Relaxed structures: GaAlN2

In GaAlN2, every N atom was replaced by P, As or Sb. Each began in the structure of GaAlN2, and the atoms and the lattice relaxed within its symmetry.

GaAlN2 (Cm), relaxed in r2SCAN (VASP):
{"group": "Cm", "cell": {"a": 16.328, "b": 3.146, "c": 5.095, "beta": 90.01}, "sites": [["Al", "2a", 0.1116, 0, 0.502], ["Al", "2a", 0.2227, 0, 0.0027], ["Al", "2a", 0.388, 0.5, 0.002], ["Ga", "2a", 0.0563, 0.5, 0.0014], ["Ga", "2a", 0.2766, 0.5, 0.5015], ["Ga", "2a", 0.4447, 0, 0.5006], ["N", "2a", 0.0585, 0.5, 0.6161], ["N", "2a", 0.1141, 0, 0.1307], ["N", "2a", 0.2194, 0, 0.6308], ["N", "2a", 0.2776, 0.5, 0.115], ["N", "2a", 0.3886, 0.5, 0.6312], ["N", "2a", 0.4418, 0, 0.116]]}

GaAlN2 (Cm), relaxed in r2SCAN+D3(BJ) (VASP):
{"group": "Cm", "cell": {"a": 16.284, "b": 3.137, "c": 5.08, "beta": 90.01}, "sites": [["Al", "2a", 0.1116, 0, 0.4979], ["Al", "2a", 0.2226, 0, 0.9973], ["Al", "2a", 0.388, 0.5, 0.998], ["Ga", "2a", 0.0563, 0.5, 0.9985], ["Ga", "2a", 0.2767, 0.5, 0.4986], ["Ga", "2a", 0.4448, 0, 0.4994], ["N", "2a", 0.0585, 0.5, 0.3839], ["N", "2a", 0.1141, 0, 0.8693], ["N", "2a", 0.2195, 0, 0.3692], ["N", "2a", 0.2776, 0.5, 0.8851], ["N", "2a", 0.3886, 0.5, 0.3688], ["N", "2a", 0.4418, 0, 0.8841]]}

GaAlN2 (Cm), relaxed in vdW-DF-cx (SIESTA):
{"group": "Cm", "cell": {"a": 16.428, "b": 3.165, "c": 5.136, "beta": 90.0}, "sites": [["Al", "2a", 0.1115, 0, 0.5019], ["Al", "2a", 0.2227, 0, 0.0027], ["Al", "2a", 0.3881, 0.5, 0.0019], ["Ga", "2a", 0.0562, 0.5, 0.001], ["Ga", "2a", 0.2768, 0.5, 0.5011], ["Ga", "2a", 0.4448, 0, 0.5001], ["N", "2a", 0.0584, 0.5, 0.6165], ["N", "2a", 0.114, 0, 0.1308], ["N", "2a", 0.2195, 0, 0.6309], ["N", "2a", 0.2776, 0.5, 0.1155], ["N", "2a", 0.3887, 0.5, 0.6312], ["N", "2a", 0.4418, 0, 0.1163]]}

GaAlP2 (Cm), relaxed in r2SCAN (VASP):
{"group": "Cm", "cell": {"a": 20.007, "b": 3.854, "c": 6.345, "beta": 90.01}, "sites": [["Al", "2a", 0.1109, 0, 0.5], ["Al", "2a", 0.2223, 0, 0.0007], ["Al", "2a", 0.3891, 0.5, 0], ["Ga", "2a", 0.0556, 0.5, 0.9987], ["Ga", "2a", 0.2778, 0.5, 0.4996], ["Ga", "2a", 0.4442, 0, 0.4982], ["P", "2a", 0.0554, 0.5, 0.6249], ["P", "2a", 0.111, 0, 0.1258], ["P", "2a", 0.2222, 0, 0.6263], ["P", "2a", 0.2778, 0.5, 0.1257], ["P", "2a", 0.3889, 0.5, 0.6255], ["P", "2a", 0.4446, 0, 0.1246]]}

GaAlP2 (Cm), relaxed in PBEsol (VASP):
{"group": "Cm", "cell": {"a": 19.983, "b": 3.849, "c": 6.333, "beta": 90.0}, "sites": [["Al", "2a", 0.111, 0, 0.5], ["Al", "2a", 0.2221, 0, 0.9994], ["Al", "2a", 0.389, 0.5, 0.0001], ["Ga", "2a", 0.0554, 0.5, 0.001], ["Ga", "2a", 0.2781, 0.5, 0.5003], ["Ga", "2a", 0.4444, 0, 0.5015], ["P", "2a", 0.0553, 0.5, 0.3744], ["P", "2a", 0.1107, 0, 0.8749], ["P", "2a", 0.2226, 0, 0.3745], ["P", "2a", 0.2777, 0.5, 0.8738], ["P", "2a", 0.3891, 0.5, 0.3753], ["P", "2a", 0.4447, 0, 0.8748]]}

GaAlP2 (Cm), relaxed in r2SCAN+D3(BJ) (VASP):
{"group": "Cm", "cell": {"a": 19.922, "b": 3.837, "c": 6.316, "beta": 90.0}, "sites": [["Al", "2a", 0.111, 0, 0.4999], ["Al", "2a", 0.2222, 0, 0.0004], ["Al", "2a", 0.3891, 0.5, 0.9999], ["Ga", "2a", 0.0555, 0.5, 0.9991], ["Ga", "2a", 0.2779, 0.5, 0.4994], ["Ga", "2a", 0.4443, 0, 0.4987], ["P", "2a", 0.0555, 0.5, 0.6251], ["P", "2a", 0.111, 0, 0.1257], ["P", "2a", 0.2223, 0, 0.626], ["P", "2a", 0.2778, 0.5, 0.1255], ["P", "2a", 0.3889, 0.5, 0.6254], ["P", "2a", 0.4445, 0, 0.1248]]}

GaAlP2 (Cm), relaxed in vdW-DF-cx (SIESTA):
{"group": "Cm", "cell": {"a": 20.174, "b": 3.886, "c": 6.403, "beta": 90.0}, "sites": [["Al", "2a", 0.111, 0, 0.5003], ["Al", "2a", 0.2222, 0, 0.9997], ["Al", "2a", 0.3889, 0.5, 0], ["Ga", "2a", 0.0555, 0.5, 0.001], ["Ga", "2a", 0.2779, 0.5, 0.5007], ["Ga", "2a", 0.4445, 0, 0.5015], ["P", "2a", 0.0557, 0.5, 0.3751], ["P", "2a", 0.1111, 0, 0.8738], ["P", "2a", 0.2222, 0, 0.3735], ["P", "2a", 0.2777, 0.5, 0.8749], ["P", "2a", 0.389, 0.5, 0.3738], ["P", "2a", 0.4443, 0, 0.8755]]}

GaAlAs2 (Cm), relaxed in r2SCAN+D3(BJ) (VASP):
{"group": "Cm", "cell": {"a": 20.676, "b": 3.983, "c": 6.561, "beta": 90.01}, "sites": [["Al", "2a", 0.1111, 0, 0.5001], ["Al", "2a", 0.2222, 0, 0.0007], ["Al", "2a", 0.389, 0.5, 0.0002], ["As", "2a", 0.0556, 0.5, 0.6249], ["As", "2a", 0.111, 0, 0.1262], ["As", "2a", 0.2223, 0, 0.6266], ["As", "2a", 0.2777, 0.5, 0.1253], ["As", "2a", 0.389, 0.5, 0.6259], ["As", "2a", 0.4444, 0, 0.1245], ["Ga", "2a", 0.0554, 0.5, 0.9986], ["Ga", "2a", 0.2779, 0.5, 0.499], ["Ga", "2a", 0.4445, 0, 0.4981]]}

GaAlAs2 (Cm), relaxed in vdW-DF-cx (SIESTA):
{"group": "Cm", "cell": {"a": 20.994, "b": 4.045, "c": 6.658, "beta": 90.0}, "sites": [["Al", "2a", 0.1111, 0, 0.0002], ["Al", "2a", 0.2777, 0.5, 0.0004], ["Al", "2a", 0.389, 0.5, 0.4997], ["As", "2a", 0.0558, 0.5, 0.1242], ["As", "2a", 0.1111, 0, 0.6263], ["As", "2a", 0.2223, 0, 0.1248], ["As", "2a", 0.278, 0.5, 0.6267], ["As", "2a", 0.3887, 0.5, 0.1263], ["As", "2a", 0.4442, 0, 0.6246], ["Ga", "2a", 0.0555, 0.5, 0.4985], ["Ga", "2a", 0.2222, 0, 0.4992], ["Ga", "2a", 0.4445, 0, 0.9991]]}

GaAlSb2 (Cm), relaxed in r2SCAN (VASP):
{"group": "Cm", "cell": {"a": 22.541, "b": 4.347, "c": 7.16, "beta": 90.0}, "sites": [["Al", "2a", 0.1108, 0, 0.5003], ["Al", "2a", 0.2223, 0, 0.0001], ["Al", "2a", 0.3893, 0.5, 0.0001], ["Ga", "2a", 0.0555, 0.5, 0.0008], ["Ga", "2a", 0.278, 0.5, 0.5009], ["Ga", "2a", 0.4441, 0, 0.5012], ["Sb", "2a", 0.055, 0.5, 0.3736], ["Sb", "2a", 0.1107, 0, 0.8752], ["Sb", "2a", 0.2227, 0, 0.3751], ["Sb", "2a", 0.2778, 0.5, 0.8733], ["Sb", "2a", 0.3889, 0.5, 0.3755], ["Sb", "2a", 0.445, 0, 0.8739]]}

GaAlSb2 (Cm), relaxed in PBEsol (VASP):
{"group": "Cm", "cell": {"a": 22.471, "b": 4.336, "c": 7.132, "beta": 90.0}, "sites": [["Al", "2a", 0.1109, 0, 0.5004], ["Al", "2a", 0.2221, 0, 0], ["Al", "2a", 0.3892, 0.5, 0.0001], ["Ga", "2a", 0.0553, 0.5, 0.0007], ["Ga", "2a", 0.2782, 0.5, 0.5004], ["Ga", "2a", 0.4443, 0, 0.5011], ["Sb", "2a", 0.055, 0.5, 0.3733], ["Sb", "2a", 0.1103, 0, 0.8758], ["Sb", "2a", 0.223, 0, 0.3755], ["Sb", "2a", 0.2777, 0.5, 0.8728], ["Sb", "2a", 0.3891, 0.5, 0.3761], ["Sb", "2a", 0.4449, 0, 0.8737]]}

GaAlSb2 (Cm), relaxed in r2SCAN+D3(BJ) (VASP):
{"group": "Cm", "cell": {"a": 22.42, "b": 4.324, "c": 7.125, "beta": 90.0}, "sites": [["Al", "2a", 0.111, 0, 0.9998], ["Al", "2a", 0.278, 0.5, 0.0003], ["Al", "2a", 0.389, 0.5, 0.4994], ["Ga", "2a", 0.0555, 0.5, 0.4983], ["Ga", "2a", 0.2217, 0, 0.4998], ["Ga", "2a", 0.4449, 0, 0.9985], ["Sb", "2a", 0.0553, 0.5, 0.126], ["Sb", "2a", 0.1107, 0, 0.6245], ["Sb", "2a", 0.2224, 0, 0.1274], ["Sb", "2a", 0.2771, 0.5, 0.6254], ["Sb", "2a", 0.3897, 0.5, 0.1246], ["Sb", "2a", 0.4447, 0, 0.6262]]}

GaAlSb2 (Cm), relaxed in vdW-DF-cx (SIESTA):
{"group": "Cm", "cell": {"a": 22.665, "b": 4.372, "c": 7.198, "beta": 90.0}, "sites": [["Al", "2a", 0.1109, 0, 0.5006], ["Al", "2a", 0.2222, 0, 0.0001], ["Al", "2a", 0.3891, 0.5, 0.0001], ["Ga", "2a", 0.0554, 0.5, 0.0008], ["Ga", "2a", 0.278, 0.5, 0.5006], ["Ga", "2a", 0.4443, 0, 0.5013], ["Sb", "2a", 0.0554, 0.5, 0.374], ["Sb", "2a", 0.1108, 0, 0.8749], ["Sb", "2a", 0.2225, 0, 0.3745], ["Sb", "2a", 0.2777, 0.5, 0.8736], ["Sb", "2a", 0.389, 0.5, 0.3749], ["Sb", "2a", 0.4446, 0, 0.8744]]}
